Relaxed structures: CrRh

In CrRh, one Rh atom in 16 was replaced by Co or Pd. All runs used one cell of 32 atoms, in which the atoms and the lattice relaxed.

CrRh (P4/mmm), relaxed in PBEsol (our DFT code):
{"group": "P4/mmm", "cell": {"a": 2.615, "c": 3.638}, "sites": [["Cr", "1a", 0, 0, 0], ["Rh", "1d", 0.5, 0.5, 0.5]]}

CrRh (P4/mmm), relaxed in LDA (VASP):
{"group": "P4/mmm", "cell": {"a": 2.594, "c": 3.609}, "sites": [["Cr", "1a", 0, 0, 0], ["Rh", "1d", 0.5, 0.5, 0.5]]}

CrRh (P4/mmm), relaxed in MS-PBEl (VASP):
{"group": "P4/mmm", "cell": {"a": 2.622, "c": 3.649}, "sites": [["Cr", "1a", 0, 0, 0], ["Rh", "1d", 0.5, 0.5, 0.5]]}

CrRh (P4/mmm), relaxed in HSE06 (our DFT code):
{"group": "P4/mmm", "cell": {"a": 2.609, "c": 3.641}, "sites": [["Cr", "1a", 0, 0, 0], ["Rh", "1d", 0.5, 0.5, 0.5]]}

CrRh (P4/mmm), relaxed in HSE03 (our DFT code):
{"group": "P4/mmm", "cell": {"a": 2.611, "c": 3.644}, "sites": [["Cr", "1a", 0, 0, 0], ["Rh", "1d", 0.5, 0.5, 0.5]]}

Co substituting for Rh in CrRh (P4/mmm), 1 in 16, relaxed in r2SCAN (our DFT code):
{"group": "I4/mmm", "cell": {"a": 7.405, "c": 14.58}, "sites": [["Co", "2b", 0, 0, 0.5], ["Cr", "16n", 0, 0.241, 0.3766], ["Cr", "16n", 0, 0.2464, 0.125], ["Rh", "2a", 0, 0, 0], ["Rh", "4c", 0, 0.5, 0], ["Rh", "4d", 0, 0.5, 0.25], ["Rh", "4e", 0, 0, 0.2493], ["Rh", "8f", 0.25, 0.25, 0.25], ["Rh", "8h", 0.2459, 0.2459, 0.5]]}

Co substituting for Rh in CrRh (P4/mmm), 1 in 16, relaxed in PBEsol (our DFT code):
{"group": "I4/mmm", "cell": {"a": 7.37, "c": 14.521}, "sites": [["Co", "2b", 0, 0, 0.5], ["Cr", "16n", 0, 0.2421, 0.3765], ["Cr", "16n", 0, 0.2473, 0.125], ["Rh", "2a", 0, 0, 0], ["Rh", "4c", 0, 0.5, 0], ["Rh", "4d", 0, 0.5, 0.25], ["Rh", "4e", 0, 0, 0.2494], ["Rh", "8f", 0.25, 0.25, 0.25], ["Rh", "8h", 0.246, 0.246, 0.5]]}

Co substituting for Rh in CrRh (P4/mmm), 1 in 16, relaxed in LDA (VASP):
{"group": "I4/mmm", "cell": {"a": 7.311, "c": 14.404}, "sites": [["Co", "2b", 0, 0, 0.5], ["Cr", "16n", 0, 0.2414, 0.3766], ["Cr", "16n", 0, 0.2468, 0.125], ["Rh", "2a", 0, 0, 0], ["Rh", "4c", 0, 0.5, 0], ["Rh", "4d", 0, 0.5, 0.25], ["Rh", "4e", 0, 0, 0.2494], ["Rh", "8f", 0.25, 0.25, 0.25], ["Rh", "8h", 0.2458, 0.2458, 0.5]]}

Co substituting for Rh in CrRh (P4/mmm), 1 in 16, relaxed in MS-PBEl (VASP):
{"group": "I4/mmm", "cell": {"a": 7.39, "c": 14.568}, "sites": [["Co", "2b", 0, 0, 0.5], ["Cr", "16n", 0, 0.2422, 0.3764], ["Cr", "16n", 0, 0.2475, 0.125], ["Rh", "2a", 0, 0, 0], ["Rh", "4c", 0, 0.5, 0], ["Rh", "4d", 0, 0.5, 0.25], ["Rh", "4e", 0, 0, 0.2492], ["Rh", "8f", 0.25, 0.25, 0.25], ["Rh", "8h", 0.246, 0.246, 0.5]]}

Co substituting for Rh in CrRh (P4/mmm), 1 in 16, relaxed in HSE06 (our DFT code):
{"group": "I4/mmm", "cell": {"a": 7.359, "c": 14.508}, "sites": [["Co", "2b", 0, 0, 0.5], ["Cr", "16n", 0, 0.2395, 0.3766], ["Cr", "16n", 0, 0.2438, 0.1251], ["Rh", "2a", 0, 0, 0], ["Rh", "4c", 0, 0.5, 0], ["Rh", "4d", 0, 0.5, 0.25], ["Rh", "4e", 0, 0, 0.2495], ["Rh", "8f", 0.25, 0.25, 0.25], ["Rh", "8h", 0.246, 0.246, 0.5]]}

Co substituting for Rh in CrRh (P4/mmm), 1 in 16, relaxed in HSE03 (our DFT code):
{"group": "I4/mmm", "cell": {"a": 7.363, "c": 14.528}, "sites": [["Co", "2b", 0, 0, 0.5], ["Cr", "16n", 0, 0.2399, 0.3765], ["Cr", "16n", 0, 0.2444, 0.1251], ["Rh", "2a", 0, 0, 0], ["Rh", "4c", 0, 0.5, 0], ["Rh", "4d", 0, 0.5, 0.25], ["Rh", "4e", 0, 0, 0.2494], ["Rh", "8f", 0.25, 0.25, 0.25], ["Rh", "8h", 0.2459, 0.2459, 0.5]]}

Pd substituting for Rh in CrRh (P4/mmm), 1 in 16, relaxed in r2SCAN (our DFT code):
{"group": "I4/mmm", "cell": {"a": 7.428, "c": 14.664}, "sites": [["Cr", "16n", 0, 0.2524, 0.125], ["Cr", "16n", 0, 0.2576, 0.3741], ["Pd", "2b", 0, 0, 0.5], ["Rh", "2a", 0, 0, 0], ["Rh", "4c", 0, 0.5, 0], ["Rh", "4d", 0, 0.5, 0.25], ["Rh", "4e", 0, 0, 0.2523], ["Rh", "8f", 0.25, 0.25, 0.25], ["Rh", "8h", 0.2496, 0.2496, 0.5]]}

Pd substituting for Rh in CrRh (P4/mmm), 1 in 16, relaxed in PBEsol (our DFT code):
{"group": "I4/mmm", "cell": {"a": 7.393, "c": 14.597}, "sites": [["Cr", "16n", 0, 0.2516, 0.125], ["Cr", "16n", 0, 0.2565, 0.3741], ["Pd", "2b", 0, 0, 0.5], ["Rh", "2a", 0, 0, 0], ["Rh", "4c", 0, 0.5, 0], ["Rh", "4d", 0, 0.5, 0.25], ["Rh", "4e", 0, 0, 0.2519], ["Rh", "8f", 0.25, 0.25, 0.25], ["Rh", "8h", 0.2497, 0.2497, 0.5]]}

Pd substituting for Rh in CrRh (P4/mmm), 1 in 16, relaxed in LDA (VASP):
{"group": "I4/mmm", "cell": {"a": 7.335, "c": 14.478}, "sites": [["Cr", "16n", 0, 0.2518, 0.125], ["Cr", "16n", 0, 0.2567, 0.3741], ["Pd", "2b", 0, 0, 0.5], ["Rh", "2a", 0, 0, 0], ["Rh", "4c", 0, 0.5, 0], ["Rh", "4d", 0, 0.5, 0.25], ["Rh", "4e", 0, 0, 0.2521], ["Rh", "8f", 0.25, 0.25, 0.25], ["Rh", "8h", 0.2497, 0.2497, 0.5]]}

Pd substituting for Rh in CrRh (P4/mmm), 1 in 16, relaxed in MS-PBEl (VASP):
{"group": "I4/mmm", "cell": {"a": 7.411, "c": 14.648}, "sites": [["Cr", "16n", 0, 0.252, 0.125], ["Cr", "16n", 0, 0.2567, 0.3741], ["Pd", "2b", 0, 0, 0.5], ["Rh", "2a", 0, 0, 0], ["Rh", "4c", 0, 0.5, 0], ["Rh", "4d", 0, 0.5, 0.25], ["Rh", "4e", 0, 0, 0.2519], ["Rh", "8f", 0.25, 0.25, 0.25], ["Rh", "8h", 0.2495, 0.2495, 0.5]]}

Pd substituting for Rh in CrRh (P4/mmm), 1 in 16, relaxed in HSE06 (our DFT code):
{"group": "I4/mmm", "cell": {"a": 7.382, "c": 14.604}, "sites": [["Cr", "16n", 0, 0.2553, 0.125], ["Cr", "16n", 0, 0.2608, 0.3739], ["Pd", "2b", 0, 0, 0.5], ["Rh", "2a", 0, 0, 0], ["Rh", "4c", 0, 0.5, 0], ["Rh", "4d", 0, 0.5, 0.25], ["Rh", "4e", 0, 0, 0.2532], ["Rh", "8f", 0.25, 0.25, 0.25], ["Rh", "8h", 0.2496, 0.2496, 0.5]]}

Pd substituting for Rh in CrRh (P4/mmm), 1 in 16, relaxed in HSE03 (our DFT code):
{"group": "I4/mmm", "cell": {"a": 7.385, "c": 14.621}, "sites": [["Cr", "16n", 0, 0.2545, 0.125], ["Cr", "16n", 0, 0.2599, 0.3739], ["Pd", "2b", 0, 0, 0.5], ["Rh", "2a", 0, 0, 0], ["Rh", "4c", 0, 0.5, 0], ["Rh", "4d", 0, 0.5, 0.25], ["Rh", "4e", 0, 0, 0.2529], ["Rh", "8f", 0.25, 0.25, 0.25], ["Rh", "8h", 0.2496, 0.2496, 0.5]]}
